Relaxed structures: ZrSnSe4

Biaxial strain was applied to ZrSnSe4 in the (110) plane. Positive strain is tensile. The atoms and the rest of the lattice relaxed, so that the only stress is the imposed one.

ZrSnSe4 (I-4), +1.5% biaxial strain in the (110) plane, relaxed in PBEsol (GPAW):
{"group": "C2", "cell": {"a": 8.035, "b": 11.082, "c": 5.735, "beta": 133.94}, "sites": [["Se", "4c", 0.2283, 0.6287, 0.4861], ["Se", "4c", 0.2466, 0.8696, 0.9712], ["Sn", "2a", 0, 0.0007, 0], ["Zr", "2b", 0, 0.2526, 0.5]]}

ZrSnSe4 (I-4), +3% biaxial strain in the (110) plane, relaxed in PBEsol (GPAW):
{"group": "C2", "cell": {"a": 7.957, "b": 11.246, "c": 5.734, "beta": 133.05}, "sites": [["Se", "4c", 0.2333, 0.628, 0.4937], ["Se", "4c", 0.2496, 0.8693, 0.977], ["Sn", "2a", 0, 0.0013, 0], ["Zr", "2b", 0, 0.2542, 0.5]]}

ZrSnSe4 (I-4), +4.5% biaxial strain in the (110) plane, relaxed in PBEsol (GPAW):
{"group": "C2", "cell": {"a": 7.899, "b": 11.409, "c": 5.75, "beta": 132.32}, "sites": [["Se", "4c", 0.2382, 0.6275, 0.5018], ["Se", "4c", 0.2467, 0.3692, 0.0155], ["Sn", "2a", 0, 0.0016, 0], ["Zr", "2b", 0, 0.255, 0.5]]}

ZrSnSe4 (I-4), +4.5% biaxial strain in the (110) plane, other dimensions held, relaxed in PBEsol (GPAW):
{"group": "C2", "cell": {"a": 8.137, "b": 11.409, "c": 5.885, "beta": 133.74}, "sites": [["Se", "4c", 0.238, 0.8714, 0.4955], ["Se", "4c", 0.2407, 0.6301, 0.9914], ["Sn", "2a", 0, 0.999, 0], ["Zr", "2b", 0, 0.248, 0.5]]}
